Relaxed structures: Si7C3Ge4

One point defect at a time was put into Si7C3Ge4: C vacancy (site 2 of 3); Si vacancy (site 4 of 7). The perfect cell has 42 atoms. Its lattice was held, and the atoms relaxed.

A neutral C vacancy (site 2 of 3) in Si7C3Ge4 (R3m), 42-atom cell, relaxed in PBEsol:
41
Lattice="-5.3394 -3.0827 0 5.3394 -3.0827 0 1.7798 1.0276 21.1128" pbc="T T T"
Ge 0 -4.186 0.642
Ge -1.712 -0.988 0.629
Ge 1.714 -0.989 0.642
Ge 0.003 -4.159 3.142
Ge -1.743 -1.007 3.135
Ge 1.739 -1 3.142
Si -1.776 -3.084 4.156
Si 1.781 -3.079 4.156
Si -0.007 -0.004 4.279
Si -1.771 -3.088 6.486
Si 1.78 -3.072 6.486
Si -0.01 -0.006 6.591
Ge -3.538 -2.042 7.537
Ge 0 -2.082 7.578
Ge 3.536 -2.042 7.578
Si -3.55 -2.05 9.914
Si 0 -2.066 9.963
Si 3.55 -2.05 9.963
Si 0.015 -4.127 10.901
Si -1.788 -1.032 10.901
Si 1.772 -1.006 10.901
Si 0.009 -4.12 13.249
Si -1.787 -1.032 13.25
Si 1.776 -1.015 13.249
Si -1.768 -3.091 14.208
Si 1.779 -3.068 14.208
Si -0.013 -0.007 14.217
Ge -1.651 -3.16 16.63
Ge 1.778 -2.932 16.63
Ge -0.135 -0.078 16.631
C -0.002 -2.056 17.182
C 3.558 -2.057 17.182
Si -3.566 -2.059 17.712
Si 0.005 -2.053 19.053
Si 3.564 -2.052 19.053
C -0.52 -3.804 19.752
C 1.785 -1.631 19.752
C -1.244 -0.718 19.764
C -0.068 -4.067 21.102
C 1.783 -1.108 21.102
C -1.719 -0.993 21.104

A neutral Si vacancy (site 4 of 7) in Si7C3Ge4 (R3m), 42-atom cell, relaxed in PBEsol:
41
Lattice="-5.3394 -3.0827 0 5.3394 -3.0827 0 1.7798 1.0276 21.1128" pbc="T T T"
C -3.56 -2.056 0.067
C 0 -2.054 0.061
C 3.56 -2.056 0.061
Ge -0.005 -4.108 0.755
Ge -1.775 -1.025 0.755
Ge 1.78 -1.033 0.755
Ge -0.009 -4.105 3.218
Ge -1.771 -1.023 3.218
Ge 1.78 -1.037 3.218
Si -1.794 -3.074 4.287
Si 1.78 -3.099 4.287
Si 0.014 0.008 4.286
Si 1.78 -3.272 6.623
Si -1.944 -2.988 6.623
Si 0.164 0.095 6.623
Ge 0 -2.055 7.563
Ge 3.56 -2.055 7.563
Ge -3.56 -2.055 8.129
Si 0 -2.054 9.992
Si 3.56 -2.055 9.992
Si 0.409 -4.345 10.687
Si -2.189 -1.264 10.688
Si 1.781 -0.556 10.687
Si 0.018 -4.12 13.033
Si -1.798 -1.038 13.034
Si 1.78 -1.007 13.033
Si -1.772 -3.088 14.026
Si 1.779 -3.074 14.026
Si -0.008 -0.005 14.025
Ge -1.771 -3.088 16.444
Ge 1.78 -3.072 16.444
Ge -0.009 -0.005 16.443
C -3.559 -2.055 17.077
C -0.001 -2.055 17.091
C 3.56 -2.056 17.091
Si -3.56 -2.056 18.958
Si 0.001 -2.055 18.966
Si 3.56 -2.055 18.966
C -0.001 -4.11 19.61
C -1.779 -1.027 19.615
C 1.78 -1.029 19.61
